Relaxed structures: Y2FeIrGa4

Films of Y2FeIrGa4 were cut with (010) or (110) faces. Each has the bulk's composition, and bare surfaces. Indices refer to the conventional cell of the ordered crystal (Amm2). The in-plane lattice was held at the bulk's, and all atoms relaxed.

Y2FeIrGa4 (Amm2), spin-polarized, not the ground state, relaxed in PBEsol:
{"group": "Amm2", "cell": {"a": 6.58, "b": 4.2, "c": 10.094}, "sites": [["Fe", "2a", 0, 0, 0.2817], ["Ga", "4c", 0.1905, 0, 0.7119], ["Ga", "4c", 0.2981, 0, 0.4373], ["Ir", "2b", 0.5, 0, 0.8716], ["Y", "2a", 0, 0, 0.9982], ["Y", "2b", 0.5, 0, 0.1558]]}

The (010) surface of Y2FeIrGa4 (Amm2), 8.4 Å film, spin-polarized, not the ground state, relaxed in r2SCAN:
32
Lattice="10.2696 0 0 0 6.6445 0 0 0 19.3" pbc="T T F"
Fe 2.188 0 6.414
Y 5.366 0 6.446
Ga 8.097 1.31 6.416
Y 3.613 3.322 6.397
Ga 8.097 5.334 6.416
Ga 0.7 2.046 6.46
Ga 0.7 4.598 6.46
Ir 6.476 3.322 6.616
Y 10.258 0 8.517
Ga 2.963 1.297 8.493
Y 8.639 3.322 8.537
Ga 2.963 5.348 8.493
Ga 5.647 1.983 8.598
Ga 5.647 4.661 8.598
Fe 7.295 0 8.656
Ir 1.34 3.322 8.709
Fe 2.16 0 10.644
Ir 6.475 3.322 10.591
Ga 0.512 1.983 10.702
Ga 0.512 4.661 10.702
Y 5.123 0 10.783
Ga 8.098 1.297 10.807
Y 3.504 3.322 10.763
Ga 8.098 5.348 10.807
Ir 1.341 3.322 12.684
Ga 5.835 2.046 12.84
Ga 5.835 4.598 12.84
Y 0.231 0 12.854
Fe 7.323 0 12.886
Ga 2.962 1.31 12.884
Y 8.748 3.322 12.903
Ga 2.962 5.334 12.884

The (010) surface of Y2FeIrGa4 (Amm2), 8.4 Å film, spin-polarized, not the ground state, relaxed in PBEsol:
32
Lattice="10.0944 0 0 0 6.5798 0 0 0 19.3" pbc="T T F"
Ga 0.725 1.969 6.442
Ga 0.725 4.611 6.442
Y 5.116 0 6.549
Ga 7.904 1.295 6.501
Y 3.527 3.29 6.492
Ga 7.904 5.285 6.501
Fe 2.18 0 6.584
Ir 6.357 3.29 6.616
Y 0.01 0 8.517
Fe 7.203 0 8.603
Ga 2.933 1.274 8.6
Ga 5.606 1.957 8.64
Ir 1.308 3.29 8.639
Y 8.491 3.29 8.554
Ga 5.606 4.623 8.64
Ga 2.933 5.306 8.6
Fe 2.156 0 10.697
Ga 7.98 1.274 10.7
Ga 0.559 1.957 10.66
Y 3.444 3.29 10.746
Ir 6.355 3.29 10.661
Ga 0.559 4.623 10.66
Ga 7.98 5.306 10.7
Y 5.057 0 10.784
Fe 7.227 0 12.716
Ir 1.31 3.29 12.684
Y 0.068 0 12.751
Ga 2.857 1.295 12.799
Y 8.574 3.29 12.808
Ga 2.857 5.285 12.799
Ga 5.772 1.969 12.858
Ga 5.772 4.611 12.858

The (110) surface of Y2FeIrGa4 (Amm2), 8.9 Å film, spin-polarized, not the ground state, relaxed in r2SCAN:
40
Lattice="7.877 0 0 0 10.2696 0 0 0 21.5105" pbc="T T F"
Ga 1.671 5.922 6.661
Ga 5.552 7.989 6.831
Y 2.775 8.849 7.013
Y 6.784 5.254 7.204
Fe 6.933 2.247 7.385
Ir 3.133 1.23 7.581
Ga 3.974 5.964 7.925
Ga 0.023 8.073 7.864
Ga 4.695 3.163 8.016
Ga 0.704 0.509 8.115
Y 1.704 3.393 8.748
Y 5.536 0.112 8.8
Ir 1.724 6.395 9.139
Fe 5.812 7.348 9.2
Ga 6.692 2.997 9.757
Ga 2.744 0.494 9.872
Ga 3.465 8.12 9.923
Ga 7.36 5.544 10.013
Ir 0.519 1.361 10.755
Fe 4.457 2.21 10.755
Y 4.457 5.126 10.755
Y 0.519 8.66 10.755
Ga 1.555 5.544 11.498
Ga 6.17 0.494 11.638
Ga 5.45 8.12 11.588
Ga 2.223 2.997 11.753
Fe 3.103 7.348 12.311
Ir 7.191 6.395 12.371
Y 3.379 0.112 12.71
Y 7.21 3.393 12.763
Ga 0.334 0.509 13.395
Ga 4.219 3.163 13.494
Ga 4.941 5.964 13.585
Ga 1.015 8.073 13.646
Ir 5.782 1.23 13.93
Fe 1.982 2.247 14.125
Y 2.131 5.254 14.307
Y 6.14 8.849 14.498
Ga 3.362 7.989 14.68
Ga 7.244 5.922 14.849

The (110) surface of Y2FeIrGa4 (Amm2), 8.9 Å film, spin-polarized, not the ground state, relaxed in PBEsol:
40
Lattice="7.8059 0 0 0 10.0944 0 0 0 21.5105" pbc="T T F"
Ga 1.676 5.773 6.633
Ga 5.499 7.787 6.842
Y 2.757 8.656 7.095
Y 6.753 5.046 7.199
Ir 3.049 1.193 7.604
Fe 7.066 2.315 7.551
Ga 3.981 5.795 7.92
Ga 7.795 7.858 7.949
Ga 4.711 3.03 8.022
Ga 0.696 0.46 8.193
Y 5.556 0.159 8.735
Y 1.736 3.368 8.776
Ir 1.762 6.296 9.116
Fe 5.657 7.251 9.203
Ga 6.595 2.977 9.813
Ga 2.796 0.547 9.938
Ga 7.29 5.582 9.987
Ga 3.425 8.035 9.963
Ir 0.514 1.343 10.755
Fe 4.417 2.237 10.755
Y 4.417 5.057 10.755
Y 0.514 8.52 10.755
Ga 1.544 5.582 11.523
Ga 5.41 8.035 11.548
Ga 6.038 0.547 11.573
Ga 2.24 2.977 11.698
Fe 3.177 7.251 12.308
Ir 7.072 6.296 12.394
Y 7.099 3.368 12.735
Y 3.278 0.159 12.775
Ga 0.332 0.46 13.317
Ga 4.123 3.03 13.488
Ga 4.853 5.795 13.591
Ga 1.039 7.858 13.561
Ir 5.785 1.193 13.907
Fe 1.768 2.315 13.959
Y 2.082 5.046 14.311
Y 6.077 8.656 14.416
Ga 3.335 7.787 14.669
Ga 7.158 5.773 14.878
